Relaxed structures: WMoSe4

A uniaxial stress strained a sheet of WMoSe4 in its plane, at right angles to a shortest lattice vector. Positive strain is tensile. The atoms and the rest of the lattice relaxed, so that the only stress is the imposed one.

A sheet of WMoSe4, +0.75% uniaxial strain in its plane, at right angles to a shortest lattice vector, relaxed in PBE (GPAW):
6
Lattice="0 3.3139 0 -5.7926 0 0 0 0 16.3529" pbc="T T F"
Se -1.932 0 6.507
Se -4.828 1.657 6.506
Mo -3.865 0 8.176
W -0.957 1.657 8.176
Se -1.932 0 9.846
Se -4.828 1.657 9.847

A sheet of WMoSe4, +1.5% uniaxial strain in its plane, at right angles to a shortest lattice vector, relaxed in PBE (GPAW):
6
Lattice="0 3.3092 0 -5.8357 0 0 0 0 16.3529" pbc="T T F"
Se -1.947 0 6.511
Se -4.865 1.655 6.509
Mo -3.892 0 8.176
W -0.962 1.655 8.176
Se -1.947 0 9.842
Se -4.865 1.655 9.844

A sheet of WMoSe4, +2.25% uniaxial strain in its plane, at right angles to a shortest lattice vector, relaxed in PBE (GPAW):
6
Lattice="0 3.3046 0 -5.8788 0 0 0 0 16.3529" pbc="T T F"
Se -1.962 0 6.514
Se -4.903 1.652 6.513
Mo -3.919 0 8.176
W -0.966 1.652 8.176
Se -1.962 0 9.838
Se -4.903 1.652 9.84

A sheet of WMoSe4, +2.25% uniaxial strain in its plane, at right angles to a shortest lattice vector, other dimensions held, relaxed in PBE (GPAW):
6
Lattice="0 3.319 0 -5.8788 0 0 0 0 16.3529" pbc="T T F"
Se -1.962 0 6.517
Se -4.903 1.659 6.515
Mo -3.92 0 8.176
W -0.967 1.659 8.176
Se -1.962 0 9.836
Se -4.903 1.659 9.838
